Relaxed structures: MoSTe

The amount of Bi in MoSTe was varied, by putting it in place of one S atom (site 2 of 4) in cells of 36 and 12 atoms. In each cell the atoms and the lattice relaxed.

Bi substituting for S (site 2 of 4) in MoSTe (P3m1), 8.33% Bi, relaxed in rev-vdW-DF2 (VASP):
{"group": "P31m", "cell": {"a": 5.816, "c": 26.689}, "sites": [["Bi", "1a", 0, 0, 0.4516], ["Mo", "1a", 0, 0, 0.1283], ["Mo", "1a", 0, 0, 0.611], ["Mo", "2b", "1/3", "2/3", 0.1285], ["Mo", "2b", "1/3", "2/3", 0.6106], ["Mo", "3c", 0, 0.6475, 0.3765], ["Mo", "3c", 0, 0.6667, 0.8819], ["S", "2b", "1/3", "2/3", 0.4322], ["S", "3c", 0, 0.6664, 0.0719], ["S", "3c", 0, 0.6674, 0.1849], ["S", "3c", 0, 0.6675, 0.5555], ["Te", "1a", 0, 0, 0.3103], ["Te", "1a", 0, 0, 0.8113], ["Te", "1a", 0, 0, 0.9527], ["Te", "2b", "1/3", "2/3", 0.3024], ["Te", "2b", "1/3", "2/3", 0.8113], ["Te", "2b", "1/3", "2/3", 0.9527], ["Te", "3c", 0, 0.6662, 0.6824]]}

Bi substituting for S (site 2 of 4) in MoSTe (P3m1), 25% Bi, relaxed in rev-vdW-DF2 (VASP):
12
Lattice="-1.6801 -2.9101 0 3.3602 0 0 0 0 27.3339" pbc="T T T"
S 0 -1.94 1.873
Mo 0 0 3.378
S 0 -1.94 4.885
Te 0 0 8.107
Mo 0 -1.94 9.974
Bi 0 0 12.209
S 0 -1.94 15.432
Mo 0 0 16.909
Te 0 -1.94 18.819
Te 0 0 22.256
Mo 0 -1.94 24.137
Te 0 0 26.026
